Relaxed structures: Ga4Al3As7

One point defect at a time was put into Ga4Al3As7: Al-on-Ga antisite (site 1 of 4); Ga vacancy (site 2 of 4); Al interstitial. The perfect cell has 28 atoms. Its lattice was held, and the atoms relaxed.

Ga4Al3As7 (Imm2), relaxed in PBEsol:
{"group": "Imm2", "cell": {"a": 4.009, "b": 4.009, "c": 39.611}, "sites": [["Al", "2a", 0, 0, 0.0002], ["Al", "2a", 0, 0, 0.2856], ["Al", "2a", 0, 0, 0.4285], ["As", "2b", 0, 0.5, 0.1073], ["As", "2b", 0, 0.5, 0.2499], ["As", "2b", 0, 0.5, 0.3928], ["As", "2b", 0, 0.5, 0.5359], ["As", "2b", 0, 0.5, 0.6785], ["As", "2b", 0, 0.5, 0.8213], ["As", "2b", 0, 0.5, 0.9643], ["Ga", "2a", 0, 0, 0.1429], ["Ga", "2a", 0, 0, 0.5716], ["Ga", "2a", 0, 0, 0.7141], ["Ga", "2a", 0, 0, 0.8571]]}

A neutral Al-on-Ga antisite (site 1 of 4) in Ga4Al3As7 (Imm2), 28-atom cell, relaxed in PBEsol:
28
Lattice="4.0095 4.0095 0 4.0095 -4.0095 0 2.0047 2.0047 -19.8055" pbc="T T T"
Al 2.005 2.005 -19.798
Al 6.014 2.005 -19.795
As 4.009 2.005 -18.382
As 8.02 2.005 -18.382
Ga 4.009 0 -16.967
Ga 4.009 4.009 -16.967
As 6.014 0 -15.556
As 6.014 4.009 -15.556
Ga 2.005 2.005 -14.147
Ga 6.014 2.005 -14.146
As 4.009 2.006 -12.736
As 8.019 2.004 -12.736
Ga 4.009 0 -11.328
Ga 4.009 4.009 -11.324
As 2.007 0 -9.91
As 6.012 0 -9.91
Al 2.005 2.005 -8.496
Al 6.014 2.005 -8.496
As 4.009 -2.005 -7.08
As 4.009 2.005 -7.08
Al 4.009 0 -5.663
Ga 4.009 4.009 -5.661
As 2.005 0 -4.244
As 6.014 0 -4.244
Al 2.005 2.005 -2.828
Al 6.014 2.005 -2.828
As 4.009 -2.003 -1.41
As 4.01 2.003 -1.41

A neutral Ga vacancy (site 2 of 4) in Ga4Al3As7 (Imm2), 28-atom cell, relaxed in PBEsol:
27
Lattice="4.0095 4.0095 0 4.0095 -4.0095 0 2.0047 2.0047 -19.8055" pbc="T T T"
Al 2.005 2.005 -19.77
Al 6.014 2.005 -19.773
As 4.01 1.999 -18.322
As 8.018 2.01 -18.322
Ga 4.009 0 -16.864
Ga 4.009 4.009 -16.889
As 6.03 0 -15.44
As 5.998 4.01 -15.44
Ga 2.005 2.005 -13.974
Ga 6.014 2.005 -13.974
As 4.01 1.93 -12.547
As 8.019 2.08 -12.547
Ga 4.009 4.009 -11.228
As 2.186 0 -10.117
As 5.833 0 -10.117
Al 2.005 2.005 -8.669
Al 6.014 2.005 -8.668
As 4.01 -2.029 -7.196
As 4.009 2.029 -7.196
Ga 4.009 0 -5.784
Ga 4.009 4.009 -5.74
As 2.014 0 -4.31
As 6.004 0 -4.31
Al 2.005 2.005 -2.87
Al 6.014 2.005 -2.868
As 4.01 -2.007 -1.413
As 4.009 2.007 -1.413

A neutral Al interstitial in Ga4Al3As7 (Imm2), 28-atom cell, spin-polarized, relaxed in PBEsol:
29
Lattice="4.0095 4.0095 0 4.0095 -4.0095 0 2.0047 2.0047 -19.8055" pbc="T T T"
Al 6.127 2.006 -19.715
Al 9.91 2.003 -19.715
As 4.009 2.005 -18.368
As 8.019 2.005 -18.222
Ga 4.009 0.045 -16.88
Ga 4.01 3.964 -16.88
As 6.014 0 -15.498
As 6.014 4.01 -15.496
Ga 6.004 -2.004 -14.101
Ga 6.024 2.004 -14.101
As 4.009 2.005 -12.723
As 8.019 2.005 -12.706
Ga 4.004 0.005 -11.321
Ga 4.015 4.005 -11.321
As 6.014 0 -9.932
As 6.014 4.01 -9.915
Al 6.013 -1.996 -8.534
Al 6.016 1.996 -8.534
As 4.009 -2.005 -7.137
As 4.009 2.005 -7.138
Ga 3.964 0 -5.752
Ga 4.055 4.009 -5.752
As 6.014 0 -4.411
As 2.005 0 -4.265
Al 6.012 -1.891 -2.919
Al 6.016 1.891 -2.919
As 4.009 -2.005 -1.413
Al 2.005 0 -1.414
As 4.009 2.005 -1.416
